Relaxed structures: Ti2HfCN2

One point defect at a time was put into Ti2HfCN2: C vacancy; N vacancy (site 1 of 2). The perfect cell has 30 atoms. Its lattice was held, and the atoms relaxed.

A neutral C vacancy in Ti2HfCN2 (Imm2), 30-atom cell, relaxed in r2SCAN:
29
Lattice="4.6522 -2.179 4.6636 -4.6522 2.179 4.6636 -6.2029 -4.358 0" pbc="T T T"
C -4.637 -4.357 1.605
Ti -4.663 -2.163 1.583
Ti -1.567 -2.076 1.563
C -1.551 0.001 1.606
N -0.017 -2.195 3.045
N -6.203 -2.179 3.069
N -3.109 -2.201 3.066
Ti -3.101 0 3.095
Ti 0.013 -0.02 3.066
Ti -3.2 -4.371 3.155
N -1.551 -4.358 4.623
Hf -7.785 -2.196 4.624
Hf -4.621 -2.162 4.624
Hf 1.551 -2.179 4.647
N -4.664 -4.345 4.666
Hf -10.846 -2.176 4.662
Hf -1.56 -2.182 4.662
N -7.742 -0.013 4.666
N -4.671 -0.002 4.683
N -1.532 0.002 4.683
Ti -3.09 -4.374 6.247
Ti 0.017 -0.103 6.227
Ti -3.101 0 6.24
C -3.117 -2.18 6.268
C 0.001 -2.18 6.27
N -4.644 -4.336 7.729
Ti -1.564 -2.159 7.73
N -1.533 0.016 7.709
Ti -4.554 -2.166 7.819

A neutral C vacancy in Ti2HfCN2 (Imm2), 30-atom cell, relaxed in PBEsol:
29
Lattice="4.6204 -2.1673 4.6267 -4.6204 2.1673 4.6267 -6.1606 -4.3347 0" pbc="T T T"
Ti -1.557 -2.061 1.547
C -4.605 -4.334 1.598
Ti -4.629 -2.155 1.564
C -1.54 0 1.6
N -6.161 -2.167 3.034
N -3.089 -2.189 3.034
N -0.018 -2.185 3.011
Ti -3.176 -4.347 3.14
Ti -3.08 0 3.084
Ti 0.011 -0.017 3.057
N -4.631 -4.322 4.631
N -1.54 -4.335 4.59
Hf -7.73 -2.183 4.582
Hf -4.591 -2.152 4.582
Hf -1.548 -2.171 4.618
Hf 1.54 -2.167 4.605
N -7.69 -0.013 4.631
N -4.639 -0.002 4.648
N -1.522 0.002 4.648
Ti -3.072 -4.347 6.19
C -3.096 -2.168 6.224
C 0 -2.168 6.226
Ti 0.017 -0.106 6.174
Ti -3.08 0 6.186
N -1.522 0.017 7.638
N -4.612 -4.313 7.66
Ti -1.551 -2.15 7.684
Ti -4.525 -2.155 7.767
Hf -6.153 -4.331 9.245

A neutral N vacancy (site 1 of 2) in Ti2HfCN2 (Imm2), 30-atom cell, relaxed in r2SCAN:
29
Lattice="4.6522 -2.179 4.6636 -4.6522 2.179 4.6636 -6.2029 -4.358 0" pbc="T T T"
Hf 0 0 0.013
C -4.646 -4.354 1.602
Ti -4.727 -2.188 1.645
Ti -1.476 -2.17 1.645
C -1.557 -0.004 1.602
Ti -3.095 -4.366 3.048
Ti -3.108 0.008 3.048
Ti 0 0 3.041
N -6.199 -2.162 3.068
N -3.101 -2.179 3.055
N -0.004 -2.196 3.068
N -4.655 -4.376 4.668
N -1.555 -4.354 4.662
Hf -7.753 -2.231 4.658
Hf -4.653 -2.19 4.672
Hf -1.55 -2.168 4.672
Hf 1.55 -2.127 4.658
N -4.647 -0.004 4.662
N -1.548 0.018 4.668
Ti -3.079 -4.365 6.249
Ti -3.124 0.007 6.249
C -6.208 -2.162 6.264
C -3.101 -2.179 6.297
C 0.005 -2.196 6.264
Ti 0 0 6.267
N -4.657 -4.356 7.725
Ti -4.727 -2.197 7.692
Ti -1.476 -2.161 7.692
N -1.546 -0.002 7.725

A neutral N vacancy (site 1 of 2) in Ti2HfCN2 (Imm2), 30-atom cell, relaxed in PBEsol:
29
Lattice="4.6204 -2.1673 4.6267 -4.6204 2.1673 4.6267 -6.1606 -4.3347 0" pbc="T T T"
Hf 0 0 0.008
C -4.615 -4.33 1.595
Ti -4.698 -2.175 1.629
Ti -1.463 -2.159 1.629
C -1.546 -0.005 1.595
Ti -3.076 -4.341 3.037
N -6.158 -2.15 3.037
N -3.08 -2.167 3.019
N -0.003 -2.185 3.037
Ti -3.085 0.006 3.037
Ti 0 0 3.031
N -4.623 -4.357 4.631
N -1.54 -4.331 4.626
Hf -7.701 -2.215 4.617
Hf -4.621 -2.178 4.629
Hf -1.539 -2.157 4.629
Hf 1.54 -2.12 4.617
N -4.621 -0.004 4.626
N -1.538 0.022 4.631
Ti -3.06 -4.339 6.196
C -6.166 -2.151 6.219
C 0.006 -2.184 6.219
Ti -3.101 0.004 6.196
Ti 0 0 6.212
C -3.08 -2.167 6.254
Ti -4.697 -2.185 7.636
Ti -1.463 -2.15 7.636
N -4.625 -4.331 7.657
N -1.535 -0.003 7.657
